Relaxed structures: Ta2NbV2N5

In Ta2NbV2N5, one V atom in 8 (site 1 of 2) was replaced by Ti, Mo or W. All runs used one cell of 40 atoms, in which the atoms and the lattice relaxed.

Ta2NbV2N5 (P3m1), relaxed in r2SCAN:
{"group": "P3m1", "cell": {"a": 2.874, "c": 13.913}, "sites": [["N", "1c", "2/3", "1/3", 0.0009], ["N", "1c", "2/3", "1/3", 0.2085], ["N", "1c", "2/3", "1/3", 0.3959], ["N", "1c", "2/3", "1/3", 0.604], ["N", "1c", "2/3", "1/3", 0.7906], ["Nb", "1a", 0, 0, 0.8954], ["Ta", "1a", 0, 0, 0.1046], ["Ta", "1a", 0, 0, 0.5], ["V", "1a", 0, 0, 0.3022], ["V", "1a", 0, 0, 0.6979]]}

Ta2NbV2N5 (P3m1), relaxed in PBEsol:
{"group": "P3m1", "cell": {"a": 2.859, "c": 13.842}, "sites": [["N", "1c", "2/3", "1/3", 0.2094], ["N", "1c", "2/3", "1/3", 0.3956], ["N", "1c", "2/3", "1/3", 0.6044], ["N", "1c", "2/3", "1/3", 0.7912], ["N", "1c", "2/3", "1/3", 0.9994], ["Nb", "1a", 0, 0, 0.1047], ["Ta", "1a", 0, 0, 0.5], ["Ta", "1a", 0, 0, 0.8954], ["V", "1a", 0, 0, 0.302], ["V", "1a", 0, 0, 0.6978]]}

Ta2NbV2N5 (P3m1), relaxed in r2SCAN+SOC:
{"group": "P3m1", "cell": {"a": 2.874, "c": 13.911}, "sites": [["N", "1c", "2/3", "1/3", 0.0009], ["N", "1c", "2/3", "1/3", 0.2085], ["N", "1c", "2/3", "1/3", 0.3959], ["N", "1c", "2/3", "1/3", 0.6039], ["N", "1c", "2/3", "1/3", 0.7906], ["Nb", "1a", 0, 0, 0.8954], ["Ta", "1a", 0, 0, 0.1046], ["Ta", "1a", 0, 0, 0.5], ["V", "1a", 0, 0, 0.3022], ["V", "1a", 0, 0, 0.6978]]}

Ti substituting for V (site 1 of 2) in Ta2NbV2N5 (P3m1), 1 in 8, relaxed in r2SCAN:
{"group": "P3m1", "cell": {"a": 5.763, "c": 13.921}, "sites": [["N", "1b", "1/3", "2/3", 0.209], ["N", "1b", "1/3", "2/3", 0.3964], ["N", "1b", "1/3", "2/3", 0.6045], ["N", "1b", "1/3", "2/3", 0.7917], ["N", "1b", "1/3", "2/3", 0.9986], ["N", "3d", 0.3334, 0.1667, 0.7917], ["N", "3d", 0.3339, 0.1669, 0.9985], ["N", "3d", 0.3339, 0.167, 0.6047], ["N", "3d", 0.3346, 0.1673, 0.3981], ["N", "3d", 0.335, 0.1675, 0.2071], ["Nb", "1a", 0, 0, 0.1036], ["Nb", "3d", 0.5004, 0.0008, 0.1043], ["Ta", "1a", 0, 0, 0.5009], ["Ta", "1a", 0, 0, 0.8952], ["Ta", "3d", 0.0001, 0.5, 0.8953], ["Ta", "3d", 0.5004, 0.0008, 0.5002], ["Ti", "1a", 0, 0, 0.302], ["V", "1a", 0, 0, 0.6981], ["V", "3d", 0.0001, 0.5, 0.698], ["V", "3d", 0.0015, 0.5008, 0.3021]]}

Ti substituting for V (site 1 of 2) in Ta2NbV2N5 (P3m1), 1 in 8, relaxed in PBEsol:
{"group": "P3m1", "cell": {"a": 5.731, "c": 13.847}, "sites": [["N", "1b", "1/3", "2/3", 0.209], ["N", "1b", "1/3", "2/3", 0.396], ["N", "1b", "1/3", "2/3", 0.6048], ["N", "1b", "1/3", "2/3", 0.7914], ["N", "1b", "1/3", "2/3", 0.999], ["N", "3d", 0.3333, 0.1667, 0.7915], ["N", "3d", 0.3339, 0.1669, 0.9989], ["N", "3d", 0.3339, 0.167, 0.6049], ["N", "3d", 0.3353, 0.1677, 0.3976], ["N", "3d", 0.3357, 0.1678, 0.2071], ["Nb", "1a", 0, 0, 0.1038], ["Nb", "3d", 0.5004, 0.0008, 0.1044], ["Ta", "1a", 0, 0, 0.5007], ["Ta", "1a", 0, 0, 0.8954], ["Ta", "3d", 0.0001, 0.5001, 0.8954], ["Ta", "3d", 0.5004, 0.0007, 0.5002], ["Ti", "1a", 0, 0, 0.3019], ["V", "1a", 0, 0, 0.698], ["V", "3d", 0.0001, 0.5001, 0.698], ["V", "3d", 0.0008, 0.5004, 0.302]]}

Ti substituting for V (site 1 of 2) in Ta2NbV2N5 (P3m1), 1 in 8, relaxed in r2SCAN+SOC:
{"group": "P3m1", "cell": {"a": 5.762, "c": 13.918}, "sites": [["N", "1b", "1/3", "2/3", 0.209], ["N", "1b", "1/3", "2/3", 0.3964], ["N", "1b", "1/3", "2/3", 0.6045], ["N", "1b", "1/3", "2/3", 0.7917], ["N", "1b", "1/3", "2/3", 0.9986], ["N", "3d", 0.3333, 0.1667, 0.7917], ["N", "3d", 0.3339, 0.1669, 0.9985], ["N", "3d", 0.3339, 0.167, 0.6047], ["N", "3d", 0.3346, 0.1673, 0.3981], ["N", "3d", 0.335, 0.1675, 0.2071], ["Nb", "1a", 0, 0, 0.1036], ["Nb", "3d", 0.5004, 0.0008, 0.1043], ["Ta", "1a", 0, 0, 0.501], ["Ta", "1a", 0, 0, 0.8952], ["Ta", "3d", 0.0001, 0.5, 0.8953], ["Ta", "3d", 0.5004, 0.0008, 0.5002], ["Ti", "1a", 0, 0, 0.302], ["V", "1a", 0, 0, 0.6981], ["V", "3d", 0.0001, 0.5, 0.698], ["V", "3d", 0.0015, 0.5008, 0.3021]]}

Mo substituting for V (site 1 of 2) in Ta2NbV2N5 (P3m1), 1 in 8, relaxed in r2SCAN:
{"group": "P3m1", "cell": {"a": 5.759, "c": 13.957}, "sites": [["Mo", "1a", 0, 0, 0.3022], ["N", "1b", "1/3", "2/3", 0.2086], ["N", "1b", "1/3", "2/3", 0.3969], ["N", "1b", "1/3", "2/3", 0.6043], ["N", "1b", "1/3", "2/3", 0.7916], ["N", "1b", "1/3", "2/3", 0.9986], ["N", "3d", 0.3334, 0.1667, "19/24"], ["N", "3d", 0.3335, 0.1668, 0.9984], ["N", "3d", 0.3337, 0.1668, 0.6045], ["N", "3d", 0.3368, 0.1684, 0.3974], ["N", "3d", 0.3371, 0.1686, 0.2081], ["Nb", "1a", 0, 0, 0.1023], ["Nb", "3d", 0.0007, 0.5003, 0.1035], ["Ta", "1a", 0, 0, 0.5024], ["Ta", "1a", 0, 0, 0.8949], ["Ta", "3d", 0.0007, 0.5003, 0.5011], ["Ta", "3d", 0.5, 0, 0.895], ["V", "1a", 0, 0, 0.6983], ["V", "3d", 0, 0.5, 0.3022], ["V", "3d", 0.5, 0.0001, 0.6982]]}

Mo substituting for V (site 1 of 2) in Ta2NbV2N5 (P3m1), 1 in 8, relaxed in PBEsol:
{"group": "P3m1", "cell": {"a": 5.728, "c": 13.885}, "sites": [["Mo", "1a", 0, 0, 0.302], ["N", "1b", "1/3", "2/3", 0.2087], ["N", "1b", "1/3", "2/3", 0.3965], ["N", "1b", "1/3", "2/3", 0.6046], ["N", "1b", "1/3", "2/3", 0.7914], ["N", "1b", "1/3", "2/3", 0.9989], ["N", "3d", 0.3334, 0.1667, 0.7914], ["N", "3d", 0.3335, 0.1668, 0.9988], ["N", "3d", 0.3337, 0.1668, 0.6048], ["N", "3d", 0.337, 0.1685, 0.397], ["N", "3d", 0.3374, 0.1687, 0.2081], ["Nb", "1a", 0, 0, 0.1025], ["Nb", "3d", 0.0006, 0.5003, 0.1037], ["Ta", "1a", 0, 0, 0.5022], ["Ta", "1a", 0, 0, 0.8949], ["Ta", "3d", 0.0006, 0.5003, 0.501], ["Ta", "3d", 0.5, 0, 0.895], ["V", "1a", 0, 0, 0.6983], ["V", "3d", 0, 0.5, 0.3021], ["V", "3d", 0.5, 0.0001, 0.6982]]}

Mo substituting for V (site 1 of 2) in Ta2NbV2N5 (P3m1), 1 in 8, relaxed in r2SCAN+SOC:
{"group": "P3m1", "cell": {"a": 5.758, "c": 13.955}, "sites": [["Mo", "1a", 0, 0, 0.3022], ["N", "1b", "1/3", "2/3", 0.2086], ["N", "1b", "1/3", "2/3", 0.397], ["N", "1b", "1/3", "2/3", 0.6042], ["N", "1b", "1/3", "2/3", 0.7917], ["N", "1b", "1/3", "2/3", 0.9986], ["N", "3d", 0.3334, 0.1667, 0.7917], ["N", "3d", 0.3335, 0.1668, 0.9984], ["N", "3d", 0.3337, 0.1668, 0.6044], ["N", "3d", 0.3368, 0.1684, 0.3974], ["N", "3d", 0.3371, 0.1686, 0.2081], ["Nb", "1a", 0, 0, 0.1023], ["Nb", "3d", 0.0007, 0.5003, 0.1035], ["Ta", "1a", 0, 0, 0.5024], ["Ta", "1a", 0, 0, 0.8948], ["Ta", "3d", 0.0007, 0.5003, 0.5011], ["Ta", "3d", 0.5, 0, 0.895], ["V", "1a", 0, 0, 0.6983], ["V", "3d", 0, 0.5, 0.3022], ["V", "3d", 0.5, 0.0001, 0.6982]]}

W substituting for V (site 1 of 2) in Ta2NbV2N5 (P3m1), 1 in 8, relaxed in r2SCAN:
{"group": "P3m1", "cell": {"a": 5.757, "c": 13.968}, "sites": [["N", "1b", "1/3", "2/3", 0.2084], ["N", "1b", "1/3", "2/3", 0.3971], ["N", "1b", "1/3", "2/3", 0.6042], ["N", "1b", "1/3", "2/3", 0.7916], ["N", "1b", "1/3", "2/3", 0.9987], ["N", "3d", 0.3335, 0.1668, 0.7917], ["N", "3d", 0.3337, 0.1668, 0.9983], ["N", "3d", 0.3339, 0.167, 0.6046], ["N", "3d", 0.3342, 0.1671, 0.3971], ["N", "3d", 0.3345, 0.1673, 0.2084], ["Nb", "1a", 0, 0, 0.1016], ["Nb", "3d", 0.0007, 0.5003, 0.1034], ["Ta", "1a", 0, 0, 0.5031], ["Ta", "1a", 0, 0, 0.8947], ["Ta", "3d", 0.0006, 0.5003, 0.5012], ["Ta", "3d", 0.5, 0, 0.8949], ["V", "1a", 0, 0, 0.6985], ["V", "3d", 0.002, 0.501, 0.3022], ["V", "3d", 0.5, 0.0001, 0.6982], ["W", "1a", 0, 0, 0.3022]]}

W substituting for V (site 1 of 2) in Ta2NbV2N5 (P3m1), 1 in 8, relaxed in PBEsol:
{"group": "P3m1", "cell": {"a": 5.727, "c": 13.896}, "sites": [["N", "1b", "1/3", "2/3", 0.2085], ["N", "1b", "1/3", "2/3", 0.3967], ["N", "1b", "1/3", "2/3", 0.6045], ["N", "1b", "1/3", "2/3", 0.7914], ["N", "1b", "1/3", "2/3", 0.999], ["N", "3d", 0.3335, 0.1668, 0.7914], ["N", "3d", 0.3337, 0.1669, 0.9986], ["N", "3d", 0.3339, 0.167, 0.6049], ["N", "3d", 0.335, 0.1675, 0.3969], ["N", "3d", 0.3353, 0.1676, 0.2083], ["Nb", "1a", 0, 0, 0.1018], ["Nb", "3d", 0.0006, 0.5003, 0.1035], ["Ta", "1a", 0, 0, 0.503], ["Ta", "1a", 0, 0, 0.8948], ["Ta", "3d", 0.0006, 0.5003, 0.5011], ["Ta", "3d", 0.5, 0, 0.895], ["V", "1a", 0, 0, 0.6985], ["V", "3d", 0.0018, 0.5009, 0.3021], ["V", "3d", 0.5, 0.0001, 0.6982], ["W", "1a", 0, 0, 0.302]]}

W substituting for V (site 1 of 2) in Ta2NbV2N5 (P3m1), 1 in 8, relaxed in r2SCAN+SOC:
{"group": "P3m1", "cell": {"a": 5.756, "c": 13.965}, "sites": [["N", "1b", "1/3", "2/3", 0.2084], ["N", "1b", "1/3", "2/3", 0.3972], ["N", "1b", "1/3", "2/3", 0.6041], ["N", "1b", "1/3", "2/3", 0.7917], ["N", "1b", "1/3", "2/3", 0.9986], ["N", "3d", 0.3335, 0.1668, 0.7917], ["N", "3d", 0.3337, 0.1668, 0.9982], ["N", "3d", 0.3339, 0.167, 0.6045], ["N", "3d", 0.3343, 0.1671, 0.3972], ["N", "3d", 0.3345, 0.1672, 0.2084], ["Nb", "1a", 0, 0, 0.1016], ["Nb", "3d", 0.0007, 0.5003, 0.1034], ["Ta", "1a", 0, 0, 0.5031], ["Ta", "1a", 0, 0, 0.8947], ["Ta", "3d", 0.0006, 0.5003, 0.5012], ["Ta", "3d", 0.5, 0, 0.8949], ["V", "1a", 0, 0, 0.6985], ["V", "3d", 0.0021, 0.501, 0.3022], ["V", "3d", 0.5, 0.0001, 0.6982], ["W", "1a", 0, 0, 0.3022]]}
